Relaxed structures: SiC

In SiC, every Si atom was replaced by Ti, Sn or Ta. Each began in the structure of SiC, and the atoms and the lattice relaxed within its symmetry.

TiC (R3m), unstable to distortion according to a learned potential, relaxed in PBEsol:
{"group": "R3m", "cell": {"a": 3.278, "c": 34.013}, "sites": [["C", "3a", 0, 0, 0.068], ["C", "3a", 0, 0, 0.3207], ["C", "3a", 0, 0, 0.8156], ["C", "3a", 0, 0, 0.8575], ["Ti", "3a", 0, 0, 0.1261], ["Ti", "3a", 0, 0, 0.3805], ["Ti", "3a", 0, 0, 0.5468], ["Ti", "3a", 0, 0, 0.6349]]}

SnC (R3m), relaxed in PBEsol:
{"group": "R3m", "cell": {"a": 3.547, "c": 35.766}, "sites": [["C", "3a", 0, 0, 0.1399], ["C", "3a", 0, 0, 0.1831], ["C", "3a", 0, 0, 0.6816], ["C", "3a", 0, 0, 0.9334], ["Sn", "3a", 0, 0, 0.3695], ["Sn", "3a", 0, 0, 0.4492], ["Sn", "3a", 0, 0, 0.6207], ["Sn", "3a", 0, 0, 0.8726]]}

TaC (R3m), unstable to distortion according to a learned potential, relaxed in PBEsol:
{"group": "R3m", "cell": {"a": 3.332, "c": 34.757}, "sites": [["C", "3a", 0, 0, 0.1404], ["C", "3a", 0, 0, 0.1835], ["C", "3a", 0, 0, 0.6804], ["C", "3a", 0, 0, 0.9333], ["Ta", "3a", 0, 0, 0.3687], ["Ta", "3a", 0, 0, 0.4478], ["Ta", "3a", 0, 0, 0.6209], ["Ta", "3a", 0, 0, 0.8749]]}
